KCuBi2O2Se2 (P-4m2)

KCuBi2O2Se2 was built from AgCuBi2O2Se2 (P-4m2) by replacing Ag by K.

VASP relaxed the cell in HSE06, with PBE PAW potentials (O, K_sv, Cu, Se, Bi_d), a 520 eV cutoff, Gaussian smearing of 0.02 eV, 25% exact exchange screened at 0.2 1/Å, and energies, forces and stresses corrected to twice the k-points along each axis by r2SCAN's change. A copy was also relaxed with r2SCAN (VASP) and the machine-learned potential MACE-MPA-0.

Computing times, on virtual CPUs of a shared Intel Xeon server
Method | k-points | One run
HSE06 (VASP) | 4×4×2 | 6.7 min on 8 CPUs
r2SCAN (VASP) | 6×6×3 | 4.5 min on 1 CPU
LAK (VASP) | 6×6×3 | 5 min on 2 CPUs
TASK (VASP) | 6×6×3 | 12 min on 1 CPU
sX-LDA (VASP) | 4×4×2 | 4.3 min on 16 CPUs
MACE-MPA-0 | n/a | under 1 s on 1 CPU
One run is the wall time to compute the 8-atom cell from scratch, at fixed geometry with those k-points, plus any analysis of its bands, orbitals and charges, which differs between methods. Semilocal runs correct the energies, forces and stresses of HSE06 (VASP) for a coarse k-mesh, and a single run's time leaves them out.

A machine-learned potential finds that this structure, once disturbed, distorts and gains at least 204 meV per atom. Spin-orbit coupling is left out of the properties listed below, though the crystal holds Bi. The HSE06 k-mesh is coarse, which can put its gap about 0.05 eV off.

Tetragonal, P-4m2 (No. 115), with a = 4.082 Å, c = 9.664 Å
O 1c (1/2, 1/2, 1/2), 1d (0, 0, 1/2)
Cu 1b (1/2, 1/2, 0)
Se 2g (1/2, 0, 0.209)
K 1a (0, 0, 0)
Bi 2g (0, 1/2, 0.378)

At 0 K, PBEsol in the program VASP finds it unstable, with imaginary vibration at the zone centre (down to 107i cm⁻¹).

Property | Method and value
Band gap (eV) | HSE06 gives 1.44, r2SCAN gives 0.91
Formation energy (eV/atom) | HSE06 gives −0.594, r2SCAN gives −0.664, MACE-MPA-0 gives −0.645
Volume per atom (Å³) | HSE06 gives 20.13, r2SCAN gives 20.18, MACE-MPA-0 gives 20.60
Harmonic-mean electron mass (m_e) | HSE06 gives 0.189, r2SCAN gives 0.178

In HSE06 the gap is indirect; the valence edge is mainly Se p and Cu d. WC in the program Quantum ESPRESSO disagrees on the band gap, giving 0.46 eV. All-electron WC in the program FLEUR disagrees on the band gap, giving 0.48 eV.